Relaxed structures: Zr4GeSb7

In Zr4GeSb7, every Sb atom was replaced by P, As or Bi. Each began in the structure of Zr4GeSb7, and the atoms and the lattice relaxed within its symmetry.

Zr4GeP7 (Pm), relaxed in PBEsol (VASP):
{"group": "Pm", "cell": {"a": 6.415, "b": 3.489, "c": 8.833, "beta": 90.29}, "sites": [["Ge", "1a", 0.6227, 0, 0.4568], ["P", "1a", 0.0977, 0, 0.6442], ["P", "1a", 0.1166, 0, 0.0402], ["P", "1a", 0.5977, 0, 0.8569], ["P", "1b", 0.383, 0.5, 0.541], ["P", "1b", 0.3999, 0.5, 0.1441], ["P", "1b", 0.8886, 0.5, 0.9601], ["P", "1b", 0.8946, 0.5, 0.3555], ["Zr", "1a", 0.22, 0, 0.3379], ["Zr", "1a", 0.7228, 0, 0.1566], ["Zr", "1b", 0.2774, 0.5, 0.8369], ["Zr", "1b", 0.7789, 0.5, 0.6698]]}

Zr4GeAs7 (Pm), relaxed in PBEsol (VASP):
{"group": "Pm", "cell": {"a": 6.707, "b": 3.667, "c": 9.065, "beta": 90.02}, "sites": [["As", "1a", 0.084, 0, 0.6472], ["As", "1a", 0.1239, 0, 0.043], ["As", "1a", 0.5833, 0, 0.852], ["As", "1b", 0.3859, 0.5, 0.5399], ["As", "1b", 0.414, 0.5, 0.1492], ["As", "1b", 0.8774, 0.5, 0.9576], ["As", "1b", 0.9067, 0.5, 0.3541], ["Ge", "1a", 0.6273, 0, 0.456], ["Zr", "1a", 0.2291, 0, 0.3402], ["Zr", "1a", 0.7274, 0, 0.1601], ["Zr", "1b", 0.2703, 0.5, 0.8361], ["Zr", "1b", 0.7708, 0.5, 0.6647]]}

Zr4GeBi7 (Pm), relaxed in PBEsol (VASP):
{"group": "Pm", "cell": {"a": 7.553, "b": 4.046, "c": 9.814, "beta": 90.84}, "sites": [["Bi", "1a", 0.0617, 0, 0.3528], ["Bi", "1a", 0.1335, 0, 0.9503], ["Bi", "1a", 0.5538, 0, 0.1611], ["Bi", "1b", 0.3874, 0.5, 0.4604], ["Bi", "1b", 0.4417, 0.5, 0.8405], ["Bi", "1b", 0.8568, 0.5, 0.0479], ["Bi", "1b", 0.9303, 0.5, 0.6434], ["Ge", "1a", 0.6397, 0, 0.5459], ["Zr", "1a", 0.248, 0, 0.6576], ["Zr", "1a", 0.7395, 0, 0.8275], ["Zr", "1b", 0.2527, 0.5, 0.1654], ["Zr", "1b", 0.7548, 0.5, 0.3475]]}

Zr4GeAs7 (Pm), held on the lattice of Zr4GeSb7, relaxed in r2SCAN (VASP):
{"group": "Pm", "cell": {"a": 7.332, "b": 3.987, "c": 9.661, "beta": 90.43}, "sites": [["As", "1a", 0.0839, 0, 0.347], ["As", "1a", 0.111, 0, 0.9594], ["As", "1a", 0.5796, 0, 0.156], ["As", "1b", 0.3977, 0.5, 0.4622], ["As", "1b", 0.4143, 0.5, 0.8407], ["As", "1b", 0.8885, 0.5, 0.0407], ["As", "1b", 0.8976, 0.5, 0.6516], ["Ge", "1a", 0.6252, 0, 0.5429], ["Zr", "1a", 0.2421, 0, 0.6575], ["Zr", "1a", 0.7224, 0, 0.8381], ["Zr", "1b", 0.2695, 0.5, 0.1694], ["Zr", "1b", 0.768, 0.5, 0.3344]]}

Zr4GeAs7 (Pm), held on the lattice of Zr4GeSb7, relaxed in PBEsol (VASP):
{"group": "Pm", "cell": {"a": 7.26, "b": 3.937, "c": 9.553, "beta": 90.48}, "sites": [["As", "1a", 0.0826, 0, 0.3479], ["As", "1a", 0.117, 0, 0.9587], ["As", "1a", 0.5812, 0, 0.1528], ["As", "1b", 0.3928, 0.5, 0.4616], ["As", "1b", 0.4142, 0.5, 0.8445], ["As", "1b", 0.884, 0.5, 0.0416], ["As", "1b", 0.9029, 0.5, 0.6505], ["Ge", "1a", 0.6251, 0, 0.5432], ["Zr", "1a", 0.2368, 0, 0.6585], ["Zr", "1a", 0.7259, 0, 0.8399], ["Zr", "1b", 0.2687, 0.5, 0.1664], ["Zr", "1b", 0.7687, 0.5, 0.3345]]}
